W3MoS12 (P4)

This crystal was derived from W3MoO12 (P4; itself made from WO3 by substitution) by replacing O by S.

Structure relaxed by PBEsol in our DFT code. Also run on that structure: the hybrid PBE0@PBE (GPAW) and PBE+U (VASP; U = 4.38 eV on Mo d).

Computing times, on virtual CPUs of a shared Intel Xeon (Granite Rapids) server
Method | k-points | One run
PBEsol (our DFT code) | 4×4×3 | 1.7 min on 1 CPU
PBE+U (VASP) | 4×4×3 | not given
r2SCAN (our DFT code) | 4×4×3 | 88 s on 1 CPU
PBE0@PBE (GPAW) | 2×2×2 | not given
One run is the wall time to compute the 16-atom cell from scratch, at fixed geometry with those k-points, plus any analysis of its bands, orbitals and charges, which differs between methods.

The cell's proportions changed by 31% as it relaxed. Spin-orbit coupling is left out of the properties listed below, though the crystal holds W. The formation energy's elemental references include the S8 molecule.

The crystal is tetragonal (P4). Its primitive cell in extended XYZ format, in Å:
16
Lattice="0 0 5.7821 -5.7821 0 0 0 -11.4835 0" pbc="T T T"
S -4.979 -8.604 2.088
S -2.093 -2.882 4.989
S -0.793 -2.882 2.093
S -3.69 -2.882 0.793
S -3.694 -8.604 4.979
S -0.803 -8.604 3.694
S -2.088 -8.604 0.803
S -4.989 -2.882 3.69
S 0 -0.138 0
S -2.891 -5.607 2.891
S 0 -5.867 0
S -2.891 -11.341 2.891
Mo -2.891 -3.509 2.891
W 0 -2.252 0
W 0 -7.98 0
W -2.891 -9.229 2.891

Method | Band gap (eV) | Formation energy (eV/atom) | Volume per atom (Å³) | Harmonic-mean electron mass (m_e)
PBEsol | 0.93 | −0.364 | 24.00 | 0.386
PBE0@PBE | 2.08 | n/a | n/a | n/a
PBE+U | 0.90 | n/a | n/a | 0.384

In PBEsol the valence edge is mainly W d. r2SCAN in our DFT code disagrees on the harmonic-mean electron mass, giving 0.794 m_e. Local-orbital PBEsol in the program SIESTA disagrees on the formation energy, giving −0.490 eV/atom.

At 0 K, the machine-learned potential PET-MAD-S 1.6 finds a vibration that is very soft or unstable.